Relaxed structures: Ga3SbAs2

One point defect at a time was put into Ga3SbAs2: Sb vacancy (site 1 of 2); Ga vacancy (site 1 of 6); As vacancy (site 1 of 4). The perfect cell has 48 atoms. Its lattice was held, and the atoms relaxed.

A neutral Sb vacancy (site 1 of 2) in Ga3SbAs2 (P3m1), 48-atom cell, spin-polarized, relaxed in PBEsol:
{"group": "P3m1", "cell": {"a": 8.228, "c": 20.152}, "sites": [["As", "1a", 0, 0, 0.799], ["As", "1b", "1/3", "2/3", 0.1207], ["As", "1c", "2/3", "1/3", 0.4563], ["As", "1c", "2/3", "1/3", 0.9615], ["As", "3d", 0.0009, 0.5004, 0.7991], ["As", "3d", 0.163, 0.3261, 0.4513], ["As", "3d", 0.1666, 0.3332, 0.9605], ["As", "3d", 0.3391, 0.1695, 0.1238], ["Ga", "1a", 0, 0, 0.1449], ["Ga", "1a", 0, 0, 0.6777], ["Ga", "1b", "1/3", "2/3", 0.4843], ["Ga", "1b", "1/3", "2/3", 0.9994], ["Ga", "1c", "2/3", "1/3", 0.3332], ["Ga", "1c", "2/3", "1/3", 0.8376], ["Ga", "3d", 0.0039, 0.502, 0.6771], ["Ga", "3d", 0.0063, 0.5031, 0.165], ["Ga", "3d", 0.1223, 0.2446, 0.3276], ["Ga", "3d", 0.1663, 0.3327, 0.8382], ["Ga", "3d", 0.3309, 0.1654, 0.4943], ["Ga", "3d", 0.3319, 0.1659, 0.0001], ["Sb", "1b", "1/3", "2/3", 0.6212], ["Sb", "3d", 0.0195, 0.5097, 0.2954], ["Sb", "3d", 0.3337, 0.1669, 0.6265]]}

A neutral Ga vacancy (site 1 of 6) in Ga3SbAs2 (P3m1), 48-atom cell, relaxed in PBEsol:
{"group": "P3m1", "cell": {"a": 8.228, "c": 20.152}, "sites": [["As", "1a", 0, 0, 0.0977], ["As", "1b", "1/3", "2/3", 0.4566], ["As", "1b", "1/3", "2/3", 0.9613], ["As", "1c", "2/3", "1/3", 0.802], ["As", "3d", 0.002, 0.501, 0.1177], ["As", "3d", 0.1663, 0.3326, 0.8011], ["As", "3d", 0.3156, 0.1578, 0.9636], ["As", "3d", 0.3332, 0.1666, 0.4583], ["Ga", "1a", 0, 0, 0.4966], ["Ga", "1b", "1/3", "2/3", 0.3343], ["Ga", "1b", "1/3", "2/3", 0.8402], ["Ga", "1c", "2/3", "1/3", 0.1529], ["Ga", "1c", "2/3", "1/3", 0.6815], ["Ga", "3d", 0.001, 0.5005, 0.4964], ["Ga", "3d", 0.1592, 0.3184, 0.1503], ["Ga", "3d", 0.1667, 0.3334, 0.6808], ["Ga", "3d", 0.3323, 0.1662, 0.3367], ["Ga", "3d", 0.3326, 0.1663, 0.8431], ["Ga", "3d", 0.5039, 0.0077, 0.9952], ["Sb", "1a", 0, 0, 0.6285], ["Sb", "1c", "2/3", "1/3", 0.2858], ["Sb", "3d", 0.1657, 0.3314, 0.2838], ["Sb", "3d", 0.5, 0.0001, 0.6284]]}

A neutral As vacancy (site 1 of 4) in Ga3SbAs2 (P3m1), 48-atom cell, relaxed in PBEsol:
{"group": "P3m1", "cell": {"a": 8.228, "c": 20.152}, "sites": [["As", "1b", "1/3", "2/3", 0.4544], ["As", "1b", "1/3", "2/3", 0.9608], ["As", "1c", "2/3", "1/3", 0.8066], ["As", "3d", 0.1667, 0.3333, 0.8004], ["As", "3d", 0.3186, 0.1593, 0.9653], ["As", "3d", 0.3326, 0.1663, 0.4565], ["As", "3d", 0.5, 0, 0.1171], ["Ga", "1a", 0, 0, 0.033], ["Ga", "1a", 0, 0, 0.4957], ["Ga", "1b", "1/3", "2/3", 0.3296], ["Ga", "1b", "1/3", "2/3", 0.8399], ["Ga", "1c", "2/3", "1/3", 0.1526], ["Ga", "1c", "2/3", "1/3", 0.6835], ["Ga", "3d", 0.0007, 0.5004, 0.4953], ["Ga", "3d", 0.1555, 0.3109, 0.1435], ["Ga", "3d", 0.1666, 0.3333, 0.6792], ["Ga", "3d", 0.3265, 0.1633, 0.8428], ["Ga", "3d", 0.3303, 0.1651, 0.3345], ["Ga", "3d", 0.5033, 0.0065, 0.9957], ["Sb", "1a", 0, 0, 0.6276], ["Sb", "1c", "2/3", "1/3", 0.2852], ["Sb", "3d", 0.1643, 0.3285, 0.2789], ["Sb", "3d", 0.5011, 0.0022, 0.6283]]}
